Crystal record: Ni3AgO4 (Fm-3m)

The starting structure is that of Pd3TlO4 (Fm-3m), with Pd replaced by Ni, and Tl replaced by Ag.

VASP relaxed the atoms and the lattice in PBE+U, with PBE PAW potentials (O, Ni_pv, Ag), a 520 eV cutoff, Gaussian smearing of 0.05 eV, U = 6.2 eV on Ni d and 4×4×4 k-points along the computed cell's own vectors. r2SCAN was run once at that geometry, with no U, from the same starting spins. The spins are collinear and spin–orbit coupling is left out, so no moment has an orbital part. An atom's moment is the part within a sphere round it, so the atoms' moments needn't add up to the cell's. In a test, such moments on V to Ni lay typically 0.2 to 0.4 μB from measured ordered moments. In a test, a search of spin orders like the one below ended with antiparallel spins for three in four known antiferromagnets, and with parallel ones for seven in eight ferromagnets.

Computing times, on virtual CPUs of a shared Intel Xeon server
Method | k-points | Work | Runs | Total CPU time
PBE+U (VASP) | 4×4×4 | 1 cell of 16 atoms, relaxed | 38 | 27 h
r2SCAN (VASP) | 4×4×4 | 1 cell of 16 atoms, fixed geometry | 1 | 2 h
A total includes any relaxation, mostly from another method's geometry, and further runs for band edges, spin states, other properties or references, whose cells and meshes can differ.

In a metal, r2SCAN tends to overstate moments. The PBE+U formation energy is against the pure elements, each relaxed by the same method but with no U on Ni. It includes the fitted corrections of Wang et al. (2021) that the Materials Project uses: −0.687 eV for each O and −2.541 eV for each Ni. In a test on known compounds, such values lay typically 0.05 eV per atom from measured enthalpies, and over 0.18 in one case of ten. It doesn't show whether the crystal is stable against other compounds.

Net spin moment of the 16-atom cell: PBE+U gives 8.00 μB, r2SCAN gives 2.00 μB
Formation energy: PBE+U gives −0.592 eV/atom
Volume: PBE+U gives 12.86 Å³ per atom

In PBE+U the state given has antiparallel spins that don't cancel, and no gap or one of under 0.1 eV. Its spins started with sizes of 3 μB on Ni. The crystal was first relaxed from a start with parallel spins, and two other patterns of signs were then tried at that geometry. The first state is the one given. The nearest other had antiparallel spins that don't cancel, with a net moment of 4.81 μB for this cell, and lay within 1 meV per atom of Ni of it, above or below. So small a difference leaves the true order open. The same was done from low starting moments on Ni, which ended 12 meV per atom higher, with no moment on Ni. The relaxation kept the symmetry of the atoms and their starting spins. Any distortions of under 0.02 Å were then averaged out. r2SCAN reached another spin state than PBE+U did.

The crystal is cubic (Fm-3m). Its 16-atom cell in extended XYZ format, in Å:
16
Lattice="0 4.6857 4.6857 4.6857 0 4.6857 4.6857 4.6857 0" pbc="T T T"
O 3.345 1.341 3.345
O 6.026 6.026 8.031
O 8.031 8.031 8.031
O 8.031 6.026 6.026
O 1.341 1.341 1.341
O 1.341 3.345 3.345
O 6.026 8.031 6.026
O 3.345 3.345 1.341
Ni 4.686 2.343 2.343
Ni 2.343 0 2.343
Ni 2.343 2.343 0
Ni 0 2.343 2.343
Ni 2.343 2.343 4.686
Ni 2.343 4.686 2.343
Ag 4.686 4.686 4.686
Ag 0 0 0

Spin moments in μB, in the same order of atoms:
PBE+U: −0.21 −0.21 −0.21 −0.21 −0.21 −0.21 −0.21 −0.21 1.65 1.65 1.65 1.65 1.65 1.65 0.09 −0.60
r2SCAN: 0.15 0.15 0.15 0.15 0.15 0.15 0.15 0.15 0.03 0.03 0.03 0.03 0.03 0.03 0.00 0.51